Relaxed structures: CdZn5O6

In CdZn5O6, one Zn atom in 15 (site 1 of 5) was replaced by Fe, Ni or Cu. All runs used one cell of 36 atoms, in which the atoms and the lattice relaxed.

Fe substituting for Zn (site 1 of 5) in CdZn5O6 (P3m1), 1 in 15, spin-polarized, relaxed in PBE:
{"group": "P31m", "cell": {"a": 5.751, "c": 16.348}, "sites": [["Cd", "3c", 0, 0.3303, 0.8276], ["Fe", "1a", 0, 0, 0.0137], ["O", "1a", 0, 0, 0.2103], ["O", "1a", 0, 0, 0.5299], ["O", "1a", 0, 0, 0.899], ["O", "2b", "1/3", "2/3", 0.2097], ["O", "2b", "1/3", "2/3", 0.5305], ["O", "2b", "1/3", "2/3", 0.8906], ["O", "3c", 0, 0.3264, 0.0502], ["O", "3c", 0, 0.3326, 0.6915], ["O", "3c", 0, 0.3336, 0.37], ["Zn", "1a", 0, 0, 0.3343], ["Zn", "1a", 0, 0, 0.6529], ["Zn", "2b", "1/3", "2/3", 0.0093], ["Zn", "2b", "1/3", "2/3", 0.334], ["Zn", "2b", "1/3", "2/3", 0.6536], ["Zn", "3c", 0, 0.3335, 0.1747], ["Zn", "3c", 0, 0.3337, 0.4937]]}

Ni substituting for Zn (site 1 of 5) in CdZn5O6 (P3m1), 1 in 15, spin-polarized, relaxed in PBE:
{"group": "P31m", "cell": {"a": 5.75, "c": 16.304}, "sites": [["Cd", "3c", 0, 0.329, 0.8293], ["Ni", "1a", 0, 0, 0.0138], ["O", "1a", 0, 0, 0.2102], ["O", "1a", 0, 0, 0.5308], ["O", "1a", 0, 0, 0.8978], ["O", "2b", "1/3", "2/3", 0.2094], ["O", "2b", "1/3", "2/3", 0.5315], ["O", "2b", "1/3", "2/3", 0.89], ["O", "3c", 0, 0.3285, 0.0489], ["O", "3c", 0, 0.3326, 0.6926], ["O", "3c", 0, 0.3337, 0.3704], ["Zn", "1a", 0, 0, 0.3335], ["Zn", "1a", 0, 0, 0.6536], ["Zn", "2b", "1/3", "2/3", 0.0098], ["Zn", "2b", "1/3", "2/3", 0.3329], ["Zn", "2b", "1/3", "2/3", 0.6545], ["Zn", "3c", 0, 0.3329, 0.1725], ["Zn", "3c", 0, 0.3338, 0.4936]]}

Cu substituting for Zn (site 1 of 5) in CdZn5O6 (P3m1), 1 in 15, spin-polarized, relaxed in PBE:
{"group": "P31m", "cell": {"a": 5.742, "c": 16.369}, "sites": [["Cd", "3c", 0, 0.3325, 0.8288], ["Cu", "1a", 0, 0, 0.0115], ["O", "1a", 0, 0, 0.2112], ["O", "1a", 0, 0, 0.5318], ["O", "1a", 0, 0, 0.8911], ["O", "2b", "1/3", "2/3", 0.2105], ["O", "2b", "1/3", "2/3", 0.5316], ["O", "2b", "1/3", "2/3", 0.8909], ["O", "3c", 0, 0.332, 0.0502], ["O", "3c", 0, 0.3336, 0.3712], ["O", "3c", 0, 0.3337, 0.6922], ["Zn", "1a", 0, 0, 0.3333], ["Zn", "1a", 0, 0, 0.654], ["Zn", "2b", "1/3", "2/3", 0.0109], ["Zn", "2b", "1/3", "2/3", 0.3328], ["Zn", "2b", "1/3", "2/3", 0.6537], ["Zn", "3c", 0, 0.3323, 0.1724], ["Zn", "3c", 0, 0.3333, 0.4934]]}
